Magnetic moments of Re6Pb2MnO18 (R-3m)

The starting structure is that of PbRe2O6 (R-3m), with the Pb on one of its sites replaced by Mn.

Method
VASP relaxed the atoms and the lattice in PBE+U, with PBE PAW potentials (O, Mn_pv, Re, Pb_d), a 520 eV cutoff, Gaussian smearing of 0.05 eV, U = 3.9 eV on Mn d and 3×3×3 k-points along the computed cell's own vectors. r2SCAN was run once at that geometry, with no U, from the same starting spins. The spins are collinear and spin–orbit coupling is left out, so no moment has an orbital part. An atom's moment is the part within a sphere round it, so the atoms' moments needn't add up to the cell's. In a test, such moments on V to Ni lay typically 0.2 to 0.4 μB from measured ordered moments.

Computing times, on virtual CPUs of a shared Intel Xeon server
Method | k-points | Work | Runs | Total CPU time
PBE+U (VASP) | 3×3×3 | 1 cell of 27 atoms, relaxed | 4 | 2.6 h
r2SCAN (VASP) | 3×3×3 | 1 cell of 27 atoms, fixed geometry | 1 | 46 min
A total includes any relaxation, mostly from another method's geometry, and further runs for band edges, spin states, other properties or references, whose cells and meshes can differ.

A machine-learned potential finds that the relaxed structure, once disturbed, distorts and gains about 18 meV per atom or more. In a metal, r2SCAN tends to overstate moments. The PBE+U formation energy is against the pure elements, each relaxed by the same method but with no U on Mn. It includes the fitted corrections of Wang et al. (2021) that the Materials Project uses: −0.687 eV for each O and −1.668 eV for each Mn. In a test on known compounds, such values lay typically 0.05 eV per atom from measured enthalpies, and over 0.18 in one case of ten. It doesn't show whether the crystal is stable against other compounds.

Structure
The crystal is trigonal (R-3m). Its 27-atom cell in POSCAR format:
Re6Pb2MnO18
1.0
5.3022 3.0612 3.7678
-5.3022 3.0612 3.7678
0 -6.1224 3.7678
O Mn Re Pb
18 1 6 2
Direct
0.3628 0.8267 0.3628
0.6948 0.3052 0
0.9216 0.6373 0.9216
0.3052 0.6948 0
0.3628 0.3628 0.8267
0.6948 0 0.3052
0.9216 0.9216 0.6373
0.0784 0.3627 0.0784
0.3627 0.0784 0.0784
0 0.6948 0.3052
0.6372 0.6372 0.1733
0 0.3052 0.6948
0.0784 0.0784 0.3627
0.6372 0.1733 0.6372
0.8267 0.3628 0.3628
0.3052 0 0.6948
0.6373 0.9216 0.9216
0.1733 0.6372 0.6372
0 0 0
0.1526 0.5 0.8474
0.8474 0.5 0.1526
0.5 0.8474 0.1526
0.1526 0.8474 0.5
0.5 0.1526 0.8474
0.8474 0.1526 0.5
0.3096 0.3096 0.3096
0.6904 0.6904 0.6904

Spin moments in μB, in the same order of atoms:
PBE+U: 0.03 0.03 0.02 0.03 0.03 0.03 0.02 0.02 0.02 0.03 0.03 0.03 0.02 0.03 0.03 0.03 0.02 0.03 4.75 0.31 0.31 0.31 0.31 0.31 0.31 0.01 0.01
r2SCAN: 0.04 0.03 0.03 0.03 0.04 0.03 0.03 0.03 0.03 0.03 0.04 0.03 0.03 0.04 0.04 0.03 0.03 0.04 4.69 0.42 0.42 0.42 0.42 0.42 0.42 0.01 0.01

Results
Property | Method and value
Net spin moment of the 27-atom cell | PBE+U gives 7.61 μB, r2SCAN gives 8.25 μB
Formation energy | PBE+U gives −1.881 eV/atom
Volume | PBE+U gives 13.59 Å³ per atom

In PBE+U the state given has parallel spins, and no gap or one of under 0.1 eV. Its spins started with sizes of 5 μB on Mn and 1 μB on Re. The crystal was relaxed from a start with parallel spins. No other order was tried, so the true one is left open. The relaxation kept the symmetry of the atoms and their starting spins. Any distortions of under 0.02 Å were then averaged out. r2SCAN reached another spin state than PBE+U did.